Relaxed structures: CdGa2S4

In CdGa2S4, every Ga atom was replaced by Al or In. Each began in the structure of CdGa2S4, and the atoms and the lattice relaxed within its symmetry.

CdGa2S4 (I-4), relaxed in LDA (Quantum ESPRESSO):
{"group": "I-4", "cell": {"a": 5.426, "c": 10.101}, "sites": [["Cd", "2a", 0, 0, 0], ["Ga", "2b", 0, 0, 0.5], ["Ga", "2d", 0, 0.5, 0.75], ["S", "8g", 0.2254, 0.7615, 0.3611]]}

CdIn2S4 (I-4), relaxed in PBEsol (VASP):
{"group": "I-4", "cell": {"a": 5.647, "c": 11.072}, "sites": [["Cd", "2a", 0, 0, 0], ["In", "2b", 0, 0, 0.5], ["In", "2d", 0, 0.5, 0.75], ["S", "8g", 0.229, 0.7383, 0.3643]]}

CdIn2S4 (I-4), relaxed in LDA (Quantum ESPRESSO):
{"group": "I-4", "cell": {"a": 5.543, "c": 10.93}, "sites": [["Cd", "2a", 0, 0, 0], ["In", "2b", 0, 0, 0.5], ["In", "2d", 0, 0.5, 0.75], ["S", "8g", 0.2246, 0.7327, 0.3624]]}

CdIn2S4 (I-4), held on the lattice of CdGa2S4, relaxed in PBEsol (VASP):
{"group": "I-4", "cell": {"a": 5.517, "c": 10.18}, "sites": [["Cd", "2a", 0, 0, 0], ["In", "2b", 0, 0, 0.5], ["In", "2d", 0, 0.5, 0.75], ["S", "8g", 0.2145, 0.7223, 0.3554]]}

CdIn2S4 (I-4), held on the lattice of CdGa2S4, relaxed in LDA (Quantum ESPRESSO):
{"group": "I-4", "cell": {"a": 5.426, "c": 10.099}, "sites": [["Cd", "2a", 0, 0, 0], ["In", "2b", 0, 0, 0.5], ["In", "2d", 0, 0.5, 0.75], ["S", "8g", 0.2117, 0.7184, 0.3545]]}
